Relaxed structures: Zr2RuPd

In Zr2RuPd, one Ru atom in 8 was replaced by Co or Ag. All runs used one cell of 32 atoms, in which the atoms and the lattice relaxed.

Zr2RuPd (P4/mmm), relaxed in r2SCAN+rVV10:
{"group": "P4/mmm", "cell": {"a": 3.245, "c": 6.749}, "sites": [["Pd", "1d", 0.5, 0.5, 0.5], ["Ru", "1c", 0.5, 0.5, 0], ["Zr", "2g", 0, 0, 0.2415]]}

Co substituting for Ru in Zr2RuPd (P4/mmm), 1 in 8, spin-polarized, relaxed in r2SCAN:
{"group": "I4/mmm", "cell": {"a": 9.202, "c": 13.554}, "sites": [["Co", "2a", 0, 0, 0], ["Pd", "4d", 0, 0.5, 0.25], ["Pd", "4e", 0, 0, 0.2382], ["Pd", "8f", 0.25, 0.25, 0.25], ["Ru", "2b", 0, 0, 0.5], ["Ru", "4c", 0, 0.5, 0], ["Ru", "8h", 0.2497, 0.2497, 0], ["Zr", "16n", 0, 0.2476, 0.3791], ["Zr", "16n", 0, 0.2516, 0.1195]]}

Co substituting for Ru in Zr2RuPd (P4/mmm), 1 in 8, spin-polarized, relaxed in PBEsol:
{"group": "I4/mmm", "cell": {"a": 9.091, "c": 13.481}, "sites": [["Co", "2a", 0, 0, 0], ["Pd", "4d", 0, 0.5, 0.25], ["Pd", "4e", 0, 0, 0.2603], ["Pd", "8f", 0.25, 0.25, 0.25], ["Ru", "2b", 0, 0, 0.5], ["Ru", "4c", 0, 0.5, 0], ["Ru", "8h", 0.2499, 0.2499, 0], ["Zr", "16n", 0, 0.245, 0.1199], ["Zr", "16n", 0, 0.2532, 0.3801]]}

Co substituting for Ru in Zr2RuPd (P4/mmm), 1 in 8, spin-polarized, relaxed in r2SCAN+rVV10:
{"group": "I4/mmm", "cell": {"a": 9.174, "c": 13.494}, "sites": [["Co", "2a", 0, 0, 0], ["Pd", "4d", 0, 0.5, 0.25], ["Pd", "4e", 0, 0, 0.2397], ["Pd", "8f", 0.25, 0.25, 0.25], ["Ru", "2b", 0, 0, 0.5], ["Ru", "4c", 0, 0.5, 0], ["Ru", "8h", 0.2497, 0.2497, 0], ["Zr", "16n", 0, 0.2479, 0.379], ["Zr", "16n", 0, 0.2513, 0.1197]]}

Ag substituting for Ru in Zr2RuPd (P4/mmm), 1 in 8, relaxed in r2SCAN:
{"group": "I4/mmm", "cell": {"a": 9.238, "c": 13.585}, "sites": [["Ag", "2a", 0, 0, 0], ["Pd", "4d", 0, 0.5, 0.25], ["Pd", "4e", 0, 0, 0.2345], ["Pd", "8f", 0.25, 0.25, 0.25], ["Ru", "2b", 0, 0, 0.5], ["Ru", "4c", 0, 0.5, 0], ["Ru", "8h", 0.2499, 0.2499, 0.5], ["Zr", "16n", 0, 0.2447, 0.3797], ["Zr", "16n", 0, 0.2584, 0.1219]]}

Ag substituting for Ru in Zr2RuPd (P4/mmm), 1 in 8, relaxed in PBEsol:
{"group": "I4/mmm", "cell": {"a": 9.16, "c": 13.454}, "sites": [["Ag", "2a", 0, 0, 0], ["Pd", "4d", 0, 0.5, 0.25], ["Pd", "4e", 0, 0, 0.2344], ["Pd", "8f", 0.25, 0.25, 0.25], ["Ru", "2b", 0, 0, 0.5], ["Ru", "4c", 0, 0.5, 0], ["Ru", "8h", 0.2495, 0.2495, 0], ["Zr", "16n", 0, 0.2441, 0.3798], ["Zr", "16n", 0, 0.259, 0.1219]]}

Ag substituting for Ru in Zr2RuPd (P4/mmm), 1 in 8, relaxed in r2SCAN+rVV10:
{"group": "I4/mmm", "cell": {"a": 9.209, "c": 13.529}, "sites": [["Ag", "2a", 0, 0, 0], ["Pd", "4d", 0, 0.5, 0.25], ["Pd", "4e", 0, 0, 0.2354], ["Pd", "8f", 0.25, 0.25, 0.25], ["Ru", "2b", 0, 0, 0.5], ["Ru", "4c", 0, 0.5, 0], ["Ru", "8h", 0.2499, 0.2499, 0], ["Zr", "16n", 0, 0.2449, 0.3796], ["Zr", "16n", 0, 0.2582, 0.1221]]}
